Relaxed structures: Nb2Mo2Se5Te3

In Nb2Mo2Se5Te3, every Mo atom was replaced by Ti or W. Each began in the structure of Nb2Mo2Se5Te3, and the atoms and the lattice relaxed within its symmetry.

Nb2Mo2Se5Te3 (Pm), relaxed in r2SCAN+D3(BJ) (VASP):
{"group": "Pm", "cell": {"a": 6.008, "b": 3.467, "c": 13.347, "beta": 90.22}, "sites": [["Mo", "1a", 0.1679, 0, 0.2651], ["Mo", "1b", 0.6676, 0.5, 0.2642], ["Nb", "1a", 0.8471, 0, 0.7367], ["Nb", "1b", 0.3167, 0.5, 0.7386], ["Se", "1a", 0.1671, 0, 0.866], ["Se", "1a", 0.1693, 0, 0.6112], ["Se", "1a", 0.8346, 0, 0.383], ["Se", "1b", 0.3363, 0.5, 0.3831], ["Se", "1b", 0.6618, 0.5, 0.6198], ["Te", "1a", 0.8345, 0, 0.1271], ["Te", "1b", 0.3319, 0.5, 0.1269], ["Te", "1b", 0.6652, 0.5, 0.8784]]}

Nb2Ti2Se5Te3 (Pm), relaxed in PBE+D3(BJ) (GPAW):
{"group": "Pm", "cell": {"a": 6.093, "b": 3.525, "c": 12.747, "beta": 90.27}, "sites": [["Nb", "1a", 0.8475, 0, 0.736], ["Nb", "1b", 0.3179, 0.5, 0.7381], ["Se", "1a", 0.1675, 0, 0.8704], ["Se", "1a", 0.17, 0, 0.6063], ["Se", "1a", 0.834, 0, 0.3865], ["Se", "1b", 0.3355, 0.5, 0.3865], ["Se", "1b", 0.6619, 0.5, 0.6156], ["Te", "1a", 0.8331, 0, 0.1199], ["Te", "1b", 0.331, 0.5, 0.1197], ["Te", "1b", 0.6668, 0.5, 0.8821], ["Ti", "1a", 0.1674, 0, 0.2696], ["Ti", "1b", 0.6674, 0.5, 0.2693]]}

Nb2W2Se5Te3 (Pm), relaxed in PBE+D3(BJ) (GPAW):
{"group": "Pm", "cell": {"a": 5.927, "b": 3.416, "c": 13.074, "beta": 90.16}, "sites": [["Nb", "1a", 0.8389, 0, 0.7384], ["Nb", "1b", 0.3265, 0.5, 0.7402], ["Se", "1a", 0.1669, 0, 0.8702], ["Se", "1a", 0.1671, 0, 0.6103], ["Se", "1a", 0.8339, 0, 0.3866], ["Se", "1b", 0.3355, 0.5, 0.3869], ["Se", "1b", 0.6647, 0.5, 0.614], ["Te", "1a", 0.8348, 0, 0.1205], ["Te", "1b", 0.3314, 0.5, 0.1199], ["Te", "1b", 0.666, 0.5, 0.8864], ["W", "1a", 0.1678, 0, 0.2638], ["W", "1b", 0.6665, 0.5, 0.2628]]}
